CdPb3SeTe3 (R3m)

This crystal was built from SnGe3SeTe3 (R3m; itself made from GeTe by substitution) by replacing Ge by Pb, then replacing Sn by Cd.

Structure relaxed by r2SCAN in our DFT code. Also run on that structure: the hybrid HSE06 (our DFT code). Relaxed separately: PBEsol (our DFT code) and the machine-learned potential SevenNet-l3i5.

Computing times, on virtual CPUs of a shared AMD EPYC server
Method | k-points | One run
r2SCAN (our DFT code) | 9×9×9 | 2.9 min on 2 CPUs
r2SCAN (VASP) | 9×9×9 | not given
PBEsol (our DFT code) | 9×9×9 | 2.7 min on 1 CPU
r2SCAN+rVV10 (our DFT code) | 9×9×9 | 1.7 min on 2 CPUs
r2SCAN0 (our DFT code) | 5×5×5 | 2.7 min on 8 CPUs
HSE06 (our DFT code) | 5×5×5 | 2.5 min on 6 CPUs
HSE06 (VASP) | 5×5×5 | not given
SevenNet-l3i5 | n/a | under 1 s on 1 CPU
One run is the wall time to compute the 8-atom cell from scratch, at fixed geometry with those k-points, plus any analysis of its bands, orbitals and charges, which differs between methods.

Spin-orbit coupling is left out of the properties listed below, though the crystal holds Pb and Te.

The crystal is trigonal (R3m). Its primitive cell in extended XYZ format, in Å:
8
Lattice="-4.4791 0 0 2.2396 -3.879 0 2.2396 1.293 14.594" pbc="T T T"
Pb 0 -2.586 14.519
Pb -2.24 -1.293 7.246
Pb 0 -2.586 3.82
Se 0 0 5.544
Cd 0 0 10.883
Te 2.24 -1.293 12.548
Te 0 -2.586 9.241
Te -2.24 -1.293 1.872

Cd has 6 Te at 3.06 to 3.08 Å.

At 0 K, SevenNet-l3i5 finds no imaginary vibration in a supercell of 32 atoms.

Property | r2SCAN | HSE06 | PBEsol | SevenNet-l3i5
Band gap (eV) | 0.69 | 0.88 | 0.37 | n/a
Formation energy (eV/atom) | −0.520 | n/a | −0.382 | −0.426
Volume per atom (Å³) | 31.70 | n/a | 30.43 | 32.31
Bulk modulus (GPa) | n/a | n/a | n/a | 41
Harmonic-mean electron mass (m_e) | 0.202 | n/a | 0.184 | n/a
Harmonic-mean hole mass (m_e) | 0.28 | n/a | 0.22 | n/a

In r2SCAN the gap is indirect; the valence edge is mainly Te p and Pb s; the conduction edge is mainly Pb p and Cd s. r2SCAN0 typically makes a semiconductor's gap 0.7 eV too wide. The hybrid r2SCAN0 in our DFT code disagrees on the band gap, giving 1.59 eV.